Relaxed structures: W2C

Films of W2C with (11-20) faces were cut to different thicknesses. Each has the bulk's composition, and bare surfaces. The in-plane lattice was held at the bulk's, and all atoms relaxed.

The (11-20) surface of W2C (P-31m), 5.2 Å film, relaxed in r2SCAN:
18
Lattice="4.7453 0 0 0 9.0513 0 0 0 17.3515" pbc="T T F"
W 1.177 3.04 6.771
W 1.177 6.011 6.771
W 1.037 0 6.902
C 4.585 4.526 7.202
C 2.399 1.475 7.261
C 2.399 7.576 7.261
W 3.611 2.95 8.136
W 3.611 6.101 8.136
W 3.507 0 8.264
W 1.238 4.526 9.087
W 1.134 1.575 9.216
W 1.134 7.476 9.216
C 0.161 0 10.15
C 2.346 3.051 10.091
C 2.346 6.001 10.091
W 3.708 4.526 10.45
W 3.568 1.486 10.58
W 3.568 7.566 10.58

The (11-20) surface of W2C (P-31m), 5.2 Å film, relaxed in PBEsol:
18
Lattice="4.7359 0 0 0 9.0093 0 0 0 17.3515" pbc="T T F"
W 1.167 3.025 6.783
W 1.167 5.985 6.783
W 1.046 0 6.898
C 4.563 4.505 7.205
C 2.405 1.471 7.258
C 2.405 7.538 7.258
W 3.594 2.944 8.154
W 3.594 6.065 8.154
W 3.508 0 8.26
W 1.228 4.505 9.091
W 1.142 1.561 9.198
W 1.142 7.449 9.198
C 0.173 0 10.146
C 2.331 3.033 10.093
C 2.331 5.976 10.093
W 3.69 4.505 10.454
W 3.569 1.48 10.568
W 3.569 7.529 10.568

The (11-20) surface of W2C (P-31m), 7.8 Å film, relaxed in r2SCAN:
27
Lattice="4.7453 0 0 0 9.0513 0 0 0 19.952" pbc="T T F"
W 1.052 0 6.803
W 1.164 3.11 6.776
W 1.164 5.941 6.776
C 2.381 1.479 7.236
C 2.381 7.572 7.236
C 4.511 4.526 7.257
W 3.528 0 8.211
W 3.574 2.922 8.186
W 3.574 6.13 8.186
W 1.171 4.526 9.126
W 1.155 1.529 9.156
W 1.155 7.523 9.156
C 0 0 9.976
C 2.373 3.03 9.976
C 2.373 6.021 9.976
W 3.59 1.529 10.796
W 3.575 4.526 10.826
W 3.59 7.523 10.796
W 1.217 0 11.741
W 1.171 2.922 11.766
W 1.171 6.13 11.766
C 2.364 1.479 12.716
C 0.234 4.526 12.695
C 2.364 7.572 12.716
W 3.693 0 13.149
W 3.581 3.11 13.176
W 3.581 5.941 13.176

The (11-20) surface of W2C (P-31m), 7.8 Å film, relaxed in PBEsol:
27
Lattice="4.7359 0 0 0 9.0093 0 0 0 19.952" pbc="T T F"
W 1.078 0 6.816
W 1.17 3.072 6.779
W 1.17 5.937 6.779
C 2.407 1.473 7.244
C 4.528 4.505 7.245
C 2.407 7.536 7.244
W 3.525 0 8.221
W 3.554 2.948 8.202
W 3.554 6.061 8.202
W 1.155 1.528 9.149
W 1.182 4.505 9.111
W 1.155 7.481 9.149
C 0 0 9.976
C 2.368 3.017 9.976
C 2.368 5.992 9.976
W 3.581 1.528 10.803
W 3.554 4.505 10.841
W 3.581 7.481 10.803
W 1.211 0 11.731
W 1.182 2.948 11.75
W 1.182 6.061 11.75
C 2.329 1.473 12.708
C 0.208 4.505 12.707
C 2.329 7.536 12.708
W 3.658 0 13.136
W 3.566 3.072 13.173
W 3.566 5.937 13.173

The (11-20) surface of W2C (P-31m), 10.4 Å film, relaxed in r2SCAN:
36
Lattice="4.7453 0 0 0 9.0513 0 0 0 22.5525" pbc="T T F"
W 1.057 0 6.826
W 1.147 3.107 6.776
W 1.147 5.944 6.776
C 2.382 1.49 7.235
C 4.459 4.526 7.195
C 2.382 7.561 7.235
W 3.529 0 8.226
W 3.564 2.931 8.185
W 3.564 6.12 8.185
W 1.187 4.526 9.03
W 1.147 1.512 9.15
W 1.147 7.539 9.15
C 4.718 0 9.99
C 2.369 3.03 9.959
C 2.369 6.021 9.959
W 3.577 1.532 10.817
W 3.532 4.526 10.83
W 3.577 7.519 10.817
W 1.213 0 11.722
W 1.168 2.994 11.736
W 1.168 6.057 11.736
C 2.376 1.496 12.593
C 0.027 4.526 12.562
C 2.376 7.556 12.593
W 3.599 3.013 13.402
W 3.599 6.038 13.402
W 3.558 0 13.523
W 1.216 4.526 14.327
W 1.181 1.595 14.368
W 1.181 7.457 14.368
C 2.363 3.036 15.317
C 2.363 6.016 15.317
C 0.286 0 15.358
W 3.689 4.526 15.726
W 3.598 1.419 15.776
W 3.598 7.633 15.776

The (11-20) surface of W2C (P-31m), 10.4 Å film, relaxed in PBEsol:
36
Lattice="4.7359 0 0 0 9.0093 0 0 0 22.5525" pbc="T T F"
W 1.065 0 6.835
W 1.152 3.08 6.795
W 1.152 5.929 6.795
C 2.394 1.48 7.247
C 4.471 4.505 7.22
C 2.394 7.529 7.247
W 3.522 0 8.241
W 3.555 2.928 8.207
W 3.555 6.082 8.207
W 1.147 1.509 9.149
W 1.178 4.505 9.065
W 1.147 7.5 9.149
C 4.717 0 9.99
C 2.364 3.015 9.969
C 2.364 5.995 9.969
W 3.57 1.52 10.82
W 3.532 4.505 10.832
W 3.57 7.489 10.82
W 1.204 0 11.72
W 1.166 2.985 11.732
W 1.166 6.025 11.732
C 2.372 1.49 12.584
C 0.019 4.505 12.562
C 2.372 7.519 12.584
W 3.589 2.995 13.404
W 3.589 6.014 13.404
W 3.558 0 13.488
W 1.181 1.577 14.345
W 1.214 4.505 14.311
W 1.181 7.432 14.345
C 0.264 0 15.333
C 2.342 3.024 15.305
C 2.342 5.985 15.305
W 3.671 4.505 15.717
W 3.584 1.424 15.758
W 3.584 7.585 15.758
